Relaxed structures: SnO2

In a sheet of SnO2, one Sn atom in 12 was replaced by In or Sb. All runs used one cell of 36 atoms, in which the atoms and the in-plane lattice relaxed.

In substituting for Sn in a sheet of SnO2, 1 in 12, spin-polarized, relaxed in r2SCAN (VASP):
36
Lattice="9.619 5.5535 0 -9.619 5.5535 0 0 0 15.0139" pbc="T T F"
O -1.66 0.958 6.506
O 1.66 0.958 6.506
O -6.402 3.696 6.51
O -3.21 3.709 6.515
O 0 3.714 6.51
O 3.21 3.709 6.515
O 6.402 3.696 6.51
O -4.802 6.479 6.515
O -1.607 6.473 6.515
O 1.607 6.473 6.515
O 4.802 6.479 6.515
O 0 9.19 6.506
In 0 0 7.507
Sn -4.809 2.777 7.507
Sn -1.61 2.788 7.507
Sn 1.61 2.788 7.507
Sn 4.809 2.777 7.507
Sn -6.4 5.554 7.507
Sn -3.206 5.554 7.507
Sn 0 5.554 7.507
Sn 3.206 5.554 7.507
Sn 6.4 5.554 7.507
Sn -1.61 8.319 7.507
Sn 1.61 8.319 7.507
O -3.217 1.857 8.504
O 0 1.917 8.508
O 3.217 1.857 8.504
O -7.959 4.595 8.508
O -4.802 4.628 8.499
O -1.607 4.634 8.499
O 1.607 4.634 8.499
O 4.802 4.628 8.499
O 7.959 4.595 8.508
O -3.21 7.398 8.499
O 0 7.393 8.504
O 3.21 7.398 8.499

In substituting for Sn in a sheet of SnO2, 1 in 12, spin-polarized, relaxed in PBEsol (GPAW):
36
Lattice="9.5894 5.5364 0 -9.5894 5.5364 0 0 0 15.0139" pbc="T T F"
O -1.653 0.954 6.498
O 1.653 0.954 6.498
O -6.382 3.684 6.5
O -3.2 3.698 6.506
O 0 3.704 6.5
O 3.2 3.698 6.506
O 6.382 3.684 6.5
O -4.787 6.458 6.506
O -1.603 6.453 6.506
O 1.603 6.453 6.506
O 4.787 6.458 6.506
O 0 9.164 6.498
In 0 0 7.507
Sn -4.795 2.768 7.507
Sn -1.603 2.777 7.507
Sn 1.603 2.777 7.507
Sn 4.795 2.768 7.507
Sn -6.383 5.536 7.507
Sn -3.196 5.536 7.507
Sn 0 5.536 7.507
Sn 3.196 5.536 7.507
Sn 6.383 5.536 7.507
Sn -1.603 8.296 7.507
Sn 1.603 8.296 7.507
O -3.208 1.852 8.514
O 0 1.909 8.516
O 3.208 1.852 8.514
O -7.936 4.582 8.516
O -4.787 4.614 8.508
O -1.603 4.62 8.508
O 1.603 4.62 8.508
O 4.787 4.614 8.508
O 7.936 4.582 8.516
O -3.2 7.375 8.508
O 0 7.369 8.514
O 3.2 7.375 8.508

Sb substituting for Sn in a sheet of SnO2, 1 in 12, spin-polarized, relaxed in r2SCAN (VASP):
36
Lattice="9.6294 5.5596 0 -9.6294 5.5596 0 0 0 15.0139" pbc="T T F"
O -1.58 0.912 6.52
O 1.58 0.912 6.52
O -6.427 3.711 6.523
O -3.214 3.707 6.513
O 0 3.698 6.523
O 3.214 3.707 6.513
O 6.427 3.711 6.523
O -4.812 6.489 6.513
O -1.604 6.482 6.513
O 1.604 6.482 6.513
O 4.812 6.489 6.513
O 0 9.295 6.52
Sb 0 0 7.507
Sn -4.815 2.78 7.507
Sn -1.613 2.793 7.507
Sn 1.613 2.793 7.507
Sn 4.815 2.78 7.507
Sn -6.404 5.56 7.507
Sn -3.21 5.56 7.507
Sn 0 5.56 7.507
Sn 3.21 5.56 7.507
Sn 6.404 5.56 7.507
Sn -1.613 8.326 7.507
Sn 1.613 8.326 7.507
O -3.202 1.849 8.491
O 0 1.824 8.494
O 3.202 1.849 8.491
O -8.05 4.647 8.494
O -4.812 4.63 8.501
O -1.604 4.637 8.501
O 1.604 4.637 8.501
O 4.812 4.63 8.501
O 8.05 4.647 8.494
O -3.214 7.412 8.501
O 0 7.421 8.491
O 3.214 7.412 8.501

Sb substituting for Sn in a sheet of SnO2, 1 in 12, spin-polarized, relaxed in PBEsol (GPAW):
36
Lattice="9.6009 5.5431 0 -9.6009 5.5431 0 0 0 15.0139" pbc="T T F"
O -1.571 0.907 6.509
O 1.571 0.907 6.509
O -6.409 3.701 6.515
O -3.204 3.696 6.503
O 0 3.685 6.515
O 3.204 3.696 6.503
O 6.409 3.701 6.515
O -4.798 6.47 6.503
O -1.599 6.463 6.503
O 1.599 6.463 6.503
O 4.798 6.47 6.503
O 0 9.272 6.509
Sb 0 0 7.507
Sn -4.8 2.772 7.507
Sn -1.608 2.785 7.507
Sn 1.608 2.785 7.507
Sn 4.8 2.772 7.507
Sn -6.385 5.543 7.507
Sn -3.2 5.543 7.507
Sn 0 5.543 7.507
Sn 3.2 5.543 7.507
Sn 6.385 5.543 7.507
Sn -1.608 8.301 7.507
Sn 1.608 8.301 7.507
O -3.191 1.843 8.499
O 0 1.814 8.505
O 3.191 1.843 8.499
O -8.03 4.636 8.505
O -4.798 4.616 8.51
O -1.599 4.623 8.51
O 1.599 4.623 8.51
O 4.798 4.616 8.51
O 8.03 4.636 8.505
O -3.204 7.39 8.51
O 0 7.401 8.499
O 3.204 7.39 8.51
